Relaxed structures: Ti3AgAl4

One point defect at a time was put into Ti3AgAl4: Al vacancy (next to 2 Ag, 4 Al and 6 Ti); Ti vacancy (next to 8 Al and 4 Ti); Ag vacancy. The perfect cell has 32 atoms. Its lattice was held, and the atoms relaxed.

Ti3AgAl4 (P2/m), relaxed in PBEsol:
{"group": "P2/m", "cell": {"a": 4.898, "b": 2.82, "c": 9.382, "beta": 100.85}, "sites": [["Ag", "1d", 0.5, 0, 0], ["Al", "1b", 0, 0.5, 0], ["Al", "1h", 0.5, 0.5, 0.5], ["Al", "2n", 0.2592, 0.5, 0.7502], ["Ti", "1c", 0, 0, 0.5], ["Ti", "2m", 0.238, 0, 0.2564]]}

A neutral Al vacancy (next to 2 Ag, 4 Al and 6 Ti) in Ti3AgAl4 (P2/m), 32-atom cell, relaxed in r2SCAN:
31
Lattice="-4.9265 5.6656 0.0307 -4.9265 -5.6656 0.0307 3.2254 0 9.255" pbc="T T T"
Al -4.853 -4.249 0.043
Ag -7.313 0.011 0.131
Ag -7.313 2.822 0.131
Al -1.71 -1.371 2.323
Al -1.709 1.416 2.318
Ti -4.139 -2.84 2.41
Al -6.637 -1.462 2.353
Ti -4.244 -0.027 2.375
Ti 0.787 0.007 2.379
Ti -4.244 2.86 2.375
Ti -0.873 0.003 4.623
Al -3.355 1.416 4.626
Ti -0.873 2.829 4.623
Al -3.334 -4.249 4.686
Ti -0.885 -2.834 4.65
Al -3.341 -1.405 4.663
Ti -5.811 0.001 4.681
Al -3.341 4.238 4.663
Ti -2.435 -2.83 6.924
Ti -2.455 0 6.892
Al -0.01 1.416 6.939
Ti -2.455 2.833 6.892
Al -4.93 -1.417 6.986
Al -0.004 -1.416 6.955
Ti -7.361 -0.003 6.954
Al -4.926 1.416 7.005
Ag -4.141 -2.834 9.286
Al -1.685 -1.422 9.275
Ag 0.786 0.001 9.255
Al -1.692 1.416 9.267
Al -1.685 4.255 9.275

A neutral Al vacancy (next to 2 Ag, 4 Al and 6 Ti) in Ti3AgAl4 (P2/m), 32-atom cell, relaxed in PBEsol:
31
Lattice="-4.8983 5.6401 0.0349 -4.8983 -5.6401 0.0349 3.1987 0 9.192" pbc="T T T"
Al -4.833 -4.23 0.043
Ag -7.271 0.015 0.144
Ag -7.271 2.805 0.144
Al -6.611 -1.444 2.344
Al -1.713 -1.376 2.309
Al -1.71 1.41 2.298
Ti -4.129 -2.83 2.398
Ti -4.226 -0.027 2.37
Ti 0.77 0.01 2.363
Ti -4.226 2.847 2.37
Al -3.309 -4.23 4.647
Ti -0.877 -2.823 4.623
Al -3.321 -1.402 4.631
Ti -0.868 0.004 4.592
Al -3.335 1.41 4.597
Ti -0.868 2.816 4.592
Al -3.321 4.222 4.631
Ti -5.775 0.003 4.658
Ti -2.441 0 6.844
Ti -2.441 2.82 6.844
Ti -2.423 -2.818 6.872
Al -0.003 -1.41 6.917
Ti -7.322 -0.002 6.907
Al -0.011 1.41 6.899
Al -4.902 -1.41 6.952
Al -4.896 1.41 6.973
Ag -4.131 -2.819 9.229
Al -1.687 -1.417 9.215
Ag 0.768 -0.001 9.195
Al -1.703 1.41 9.214
Al -1.687 4.237 9.215

A neutral Ti vacancy (next to 8 Al and 4 Ti) in Ti3AgAl4 (P2/m), 32-atom cell, relaxed in r2SCAN:
{"group": "C2/m", "cell": {"a": 9.853, "b": 11.331, "c": 9.801, "beta": 108.86}, "sites": [["Ag", "2a", 0, 0, 0], ["Ag", "2b", 0, 0.5, 0], ["Ag", "4g", 0, 0.2489, 0], ["Al", "8j", 0.0038, 0.1238, 0.2516], ["Al", "8j", 0.0055, 0.3749, 0.2512], ["Al", "8j", 0.2496, 0.3752, 0.4997], ["Al", "8j", 0.2498, 0.1246, 0.9986], ["Ti", "2d", 0, 0.5, 0.5], ["Ti", "4h", 0, 0.2467, 0.5], ["Ti", "4i", 0.2374, 0, 0.7392], ["Ti", "4i", 0.2397, 0.5, 0.7468], ["Ti", "8j", 0.2425, 0.2505, 0.7432]]}

A neutral Ti vacancy (next to 8 Al and 4 Ti) in Ti3AgAl4 (P2/m), 32-atom cell, relaxed in PBEsol:
{"group": "C2/m", "cell": {"a": 9.797, "b": 11.28, "c": 9.733, "beta": 108.78}, "sites": [["Ag", "2a", 0, 0, 0], ["Ag", "2b", 0, 0.5, 0], ["Ag", "4g", 0, 0.2487, 0], ["Al", "8j", 0.0039, 0.1235, 0.2522], ["Al", "8j", 0.0055, 0.3748, 0.2504], ["Al", "8j", 0.2494, 0.1244, 0.5002], ["Al", "8j", 0.2499, 0.1246, 0.9986], ["Ti", "2d", 0, 0.5, 0.5], ["Ti", "4h", 0, 0.2474, 0.5], ["Ti", "4i", 0.2377, 0, 0.7397], ["Ti", "4i", 0.2393, 0.5, 0.746], ["Ti", "8j", 0.2421, 0.2508, 0.7427]]}

A neutral Ag vacancy in Ti3AgAl4 (P2/m), 32-atom cell, relaxed in r2SCAN:
{"group": "C2/m", "cell": {"a": 9.853, "b": 11.331, "c": 9.801, "beta": 108.86}, "sites": [["Ag", "2a", 0, 0, 0], ["Ag", "4g", 0, 0.2615, 0], ["Al", "8j", 0.0056, 0.3759, 0.2483], ["Al", "8j", 0.0061, 0.1255, 0.2488], ["Al", "8j", 0.2475, 0.3765, 0.9995], ["Al", "8j", 0.2499, 0.1252, 0.4993], ["Ti", "2c", 0, 0, 0.5], ["Ti", "2d", 0, 0.5, 0.5], ["Ti", "4h", 0, 0.2502, 0.5], ["Ti", "4i", 0.2393, 0.5, 0.745], ["Ti", "4i", 0.2402, 0, 0.745], ["Ti", "8j", 0.2402, 0.2486, 0.7453]]}

A neutral Ag vacancy in Ti3AgAl4 (P2/m), 32-atom cell, relaxed in PBEsol:
{"group": "C2/m", "cell": {"a": 9.797, "b": 11.28, "c": 9.733, "beta": 108.78}, "sites": [["Ag", "2a", 0, 0, 0], ["Ag", "4g", 0, 0.2597, 0], ["Al", "8j", 0.0061, 0.3762, 0.2473], ["Al", "8j", 0.0065, 0.1255, 0.2484], ["Al", "8j", 0.2466, 0.3767, 0.9999], ["Al", "8j", 0.2499, 0.1252, 0.4992], ["Ti", "2c", 0, 0, 0.5], ["Ti", "2d", 0, 0.5, 0.5], ["Ti", "4h", 0, 0.2502, 0.5], ["Ti", "4i", 0.2385, 0.5, 0.7448], ["Ti", "4i", 0.2389, 0, 0.7434], ["Ti", "8j", 0.2395, 0.2488, 0.7448]]}
